Crystal record: CoAgCu2 (Pmm2)

CoAgCu2 was modelled from CoNiCu2 (Pmm2; itself made from NiCu by substitution) by replacing Ni by Ag.

Method
The geometry is from PBE (VASP, 500 eV cutoff) under symmetry constraints. Single-point runs followed with r2SCAN (Quantum ESPRESSO). Values from the machine-learned potential MACE-MPA-0 follow a separate relaxation.

Computing times, on virtual CPUs of a shared server
Method | k-points | One run
PBE (VASP) | 16×9×9 | not given
r2SCAN (Quantum ESPRESSO) | 16×9×9 | 8.5 min on 16 CPUs
MACE-MPA-0 | n/a | under 1 s on 1 CPU
One run is the wall time to compute the 4-atom cell from scratch, at fixed geometry with those k-points, plus any analysis of its bands, orbitals and charges, which differs between methods.

The density of states is a broadened average over interpolated bands, and can be 20% or more from the value at the Fermi level itself. The Fermi velocity is from interpolated bands, which at times puts it 10 to 20% too low. Bulk CoAgCu2 was computed with parallel spins. At its relaxed geometry under PBE, the lower of two antiparallel starts ends about 20 meV per magnetic atom higher, and no other order was tried.

Structure
data_CoAgCu2
_symmetry_space_group_name_H-M 'Pmm2'
_symmetry_Int_Tables_number 25
_cell_length_a 2.608
_cell_length_b 4.313
_cell_length_c 4.739
_cell_angle_alpha 90
_cell_angle_beta 90
_cell_angle_gamma 90
loop_
_atom_site_label
_atom_site_fract_x
_atom_site_fract_y
_atom_site_fract_z
Co1 0 0 0.8268
Ag1 0.5 0 0.3239
Cu1 0.5 0.5 0.9886
Cu2 0 0.5 0.5274

Properties
Formation energy (eV/atom): PBE gives 0.267, MACE-MPA-0 gives 0.266
Spin moment per atom (μB): PBE gives 0.39, r2SCAN gives 0.45
Volume per atom (Å³): PBE gives 13.32, MACE-MPA-0 gives 13.41
Bulk modulus (GPa): MACE-MPA-0 gives 125
Density of states at E_F (states/eV per atom): PBE gives 0.89, r2SCAN gives 0.91
Mean Fermi velocity (10⁵ m/s): PBE gives 2.9, r2SCAN gives 2.9

It has no band gap in PBE, and the states at the Fermi level are mainly Co d.

Stability
At 0 K, MACE-MPA-0 finds it unstable, with imaginary vibration in a supercell of 64 atoms (down to 74i cm⁻¹). In PBE it is unstable against its elements.